Monoclinic HfZrTiRuN4 from first principles

HfZrTiRuN4 was modelled from HfZrTi2N4 (P2/m; itself made from TiN by substitution) by making a 2 + 2 superlattice of Ti and Ru (001) planes (on the ordered crystal's own axes).

Method
We optimised the atoms and lattice with plane-wave r2SCAN in VASP, keeping the symmetry. For comparison we relaxed it with PBEsol (Quantum ESPRESSO) and the machine-learned potential PET-MAD-S 1.6.

Computing times, on virtual CPUs of a shared Intel Xeon server
Method | k-points | One run
r2SCAN (VASP) | 10×6×3 | not given
r2SCAN (GPAW) | 10×6×3 | 15 min on 8 CPUs
PBEsol (Quantum ESPRESSO) | 10×6×3 | not given
HSE06 (VASP) | 6×4×2 | not given
PET-MAD-S 1.6 | n/a | under 1 s on 1 CPU
One run is the wall time to compute the 16-atom cell from scratch, at fixed geometry with those k-points, plus any analysis of its bands, orbitals and charges, which differs between methods.

The density of states is a broadened average over interpolated bands, and can be 20% or more from the value at the Fermi level itself.

Structure
The crystal is monoclinic (Pm). Its primitive cell in POSCAR format:
HfZrTiRuN4
1.0
0 -3.2095 0
-5.1635 0 0.1335
-1.4028 0 -10.3048
N Ru Ti Zr Hf
8 2 2 2 2
Direct
0 0.137 0.6186
0 0.6122 0.1207
0.5 0.8587 0.8762
0.5 0.3677 0.3785
0.5 0.6415 0.6237
0.5 0.1152 0.1282
0 0.3923 0.8765
0 0.8796 0.3771
0.5 0.472 0.9988
0 0.7769 0.7493
0.5 0.0127 0.4903
0 0.236 0.2597
0.5 0.2528 0.7512
0.5 0.735 0.2507
0 0.9969 0.0005
0 0.5135 0.4999

Properties
Property | Method and value
Formation energy (eV/atom) | r2SCAN gives −1.412, PBEsol gives −1.375, PET-MAD-S 1.6 gives −1.388
Volume per atom (Å³) | r2SCAN gives 10.71, PBEsol gives 10.46, PET-MAD-S 1.6 gives 10.69
Bulk modulus (GPa) | PET-MAD-S 1.6 gives 251
Density of states within 0.4 eV of E_F (states/eV per atom) | r2SCAN gives 0.24, PBEsol gives 0.26

It has no band gap in r2SCAN.

Stability
At 0 K, PET-MAD-S 1.6 finds no imaginary vibration in a supercell of 64 atoms.